Relaxed structures: ZrMnGe

Films of ZrMnGe were cut with (001) or (100) faces. Each has the bulk's composition, and bare surfaces. Indices refer to the conventional cell of the ordered crystal (I4/mmm). The in-plane lattice was held at the bulk's, and all atoms relaxed.

ZrMnGe (I4/mmm), spin-polarized, relaxed in r2SCAN+rVV10:
{"group": "I4/mmm", "cell": {"a": 3.838, "c": 14.156}, "sites": [["Ge", "4e", 0, 0, 0.3722], ["Mn", "4c", 0, 0.5, 0], ["Zr", "4e", 0, 0, 0.1749]]}

The (001) surface of ZrMnGe (I4/mmm), 13.5 Å film, spin-polarized, relaxed in r2SCAN:
12
Lattice="3.8509 0 0 0 3.8509 0 0 0 24.3179" pbc="T T F"
Zr 1.925 1.925 6.445
Ge 0 0 6.732
Mn 1.925 0 8.584
Mn 0 1.925 8.584
Ge 0 0 10.382
Zr 1.925 1.925 11.131
Zr 0 0 13.187
Ge 1.925 1.925 13.936
Mn 1.925 0 15.734
Mn 0 1.925 15.734
Ge 1.925 1.925 17.585
Zr 0 0 17.873

The (001) surface of ZrMnGe (I4/mmm), 13.5 Å film, spin-polarized, relaxed in PBEsol:
12
Lattice="3.7501 0 0 0 3.7501 0 0 0 24.3179" pbc="T T F"
Zr 1.875 1.875 6.837
Ge 0 0 7.19
Mn 1.875 0 8.819
Mn 0 1.875 8.819
Ge 0 0 10.432
Zr 1.875 1.875 11.001
Zr 0 0 13.317
Ge 1.875 1.875 13.886
Mn 1.875 0 15.499
Mn 0 1.875 15.499
Ge 1.875 1.875 17.128
Zr 0 0 17.48

The (001) surface of ZrMnGe (I4/mmm), 13.5 Å film, spin-polarized, relaxed in r2SCAN+rVV10:
12
Lattice="3.8373 0 0 0 3.8373 0 0 0 24.3179" pbc="T T F"
Zr 1.919 1.919 6.461
Ge 0 0 6.761
Mn 1.919 0 8.6
Mn 0 1.919 8.6
Ge 0 0 10.383
Zr 1.919 1.919 11.132
Zr 0 0 13.186
Ge 1.919 1.919 13.934
Mn 1.919 0 15.718
Mn 0 1.919 15.718
Ge 1.919 1.919 17.557
Zr 0 0 17.857

The (100) surface of ZrMnGe (I4/mmm), 11.3 Å film, spin-polarized, relaxed in r2SCAN:
36
Lattice="14.2125 0 0 0 3.8509 0 0 0 22.3756" pbc="T T F"
Mn 0 0 6.216
Mn 7.106 0 6.264
Ge 1.812 1.925 6.343
Ge 12.4 1.925 6.343
Zr 4.598 1.925 6.514
Zr 9.615 1.925 6.514
Mn 0 1.925 8.217
Zr 2.481 0 8.296
Ge 5.292 0 8.306
Ge 8.92 0 8.306
Zr 11.732 0 8.296
Mn 7.106 1.925 8.284
Mn 0 0 10.23
Mn 7.106 0 10.227
Ge 1.794 1.925 10.213
Zr 4.613 1.925 10.234
Zr 9.599 1.925 10.234
Ge 12.419 1.925 10.213
Zr 2.493 0 12.141
Zr 11.719 0 12.141
Mn 0 1.925 12.149
Mn 7.106 1.925 12.145
Ge 5.312 0 12.162
Ge 8.9 0 12.162
Mn 0 0 14.091
Ge 1.814 1.925 14.07
Zr 4.626 1.925 14.08
Zr 9.587 1.925 14.08
Ge 12.398 1.925 14.07
Mn 7.106 0 14.159
Zr 2.508 0 15.862
Zr 11.704 0 15.862
Ge 5.294 0 16.032
Ge 8.919 0 16.032
Mn 0 1.925 16.112
Mn 7.106 1.925 16.159

The (100) surface of ZrMnGe (I4/mmm), 11.3 Å film, spin-polarized, relaxed in PBEsol:
36
Lattice="13.5427 0 0 0 3.7501 0 0 0 22.3756" pbc="T T F"
Ge 1.679 1.875 6.415
Ge 11.864 1.875 6.415
Mn 0 0 6.481
Mn 6.771 0 6.608
Zr 4.68 1.875 6.62
Zr 8.863 1.875 6.62
Zr 2.349 0 8.282
Zr 11.193 0 8.282
Mn 0 1.875 8.294
Mn 6.771 1.875 8.39
Ge 5.132 0 8.487
Ge 8.41 0 8.487
Mn 0 0 10.122
Ge 1.639 1.875 10.156
Ge 11.903 1.875 10.156
Mn 6.771 0 10.328
Zr 4.515 1.875 10.327
Zr 9.028 1.875 10.327
Zr 2.257 0 12.049
Zr 11.286 0 12.049
Mn 0 1.875 12.048
Ge 5.132 0 12.22
Ge 8.411 0 12.22
Mn 6.771 1.875 12.254
Ge 1.639 1.875 13.889
Ge 11.904 1.875 13.889
Mn 0 0 13.985
Mn 6.771 0 14.081
Zr 4.422 1.875 14.094
Zr 9.121 1.875 14.094
Zr 2.092 0 15.756
Zr 11.451 0 15.756
Mn 0 1.875 15.767
Mn 6.771 1.875 15.895
Ge 5.092 0 15.96
Ge 8.45 0 15.96

The (100) surface of ZrMnGe (I4/mmm), 11.3 Å film, spin-polarized, relaxed in r2SCAN+rVV10:
36
Lattice="14.1577 0 0 0 3.8373 0 0 0 22.3756" pbc="T T F"
Mn 0 0 6.229
Mn 7.079 0 6.269
Ge 1.804 1.919 6.352
Ge 12.354 1.919 6.352
Zr 4.585 1.919 6.518
Zr 9.573 1.919 6.518
Mn 0 1.919 8.226
Zr 2.47 0 8.303
Ge 5.277 0 8.315
Ge 8.881 0 8.315
Zr 11.687 0 8.303
Mn 7.079 1.919 8.293
Mn 0 0 10.231
Mn 7.079 0 10.233
Ge 1.785 1.919 10.217
Zr 4.596 1.919 10.235
Zr 9.561 1.919 10.235
Ge 12.373 1.919 10.217
Zr 2.482 0 12.141
Zr 11.675 0 12.141
Mn 0 1.919 12.143
Mn 7.079 1.919 12.145
Ge 5.294 0 12.159
Ge 8.864 0 12.159
Mn 0 0 14.083
Mn 7.079 0 14.149
Ge 1.802 1.919 14.061
Zr 4.608 1.919 14.072
Zr 9.549 1.919 14.072
Ge 12.355 1.919 14.061
Zr 2.494 0 15.858
Zr 11.664 0 15.858
Ge 5.275 0 16.024
Ge 8.883 0 16.024
Mn 0 1.919 16.106
Mn 7.079 1.919 16.146
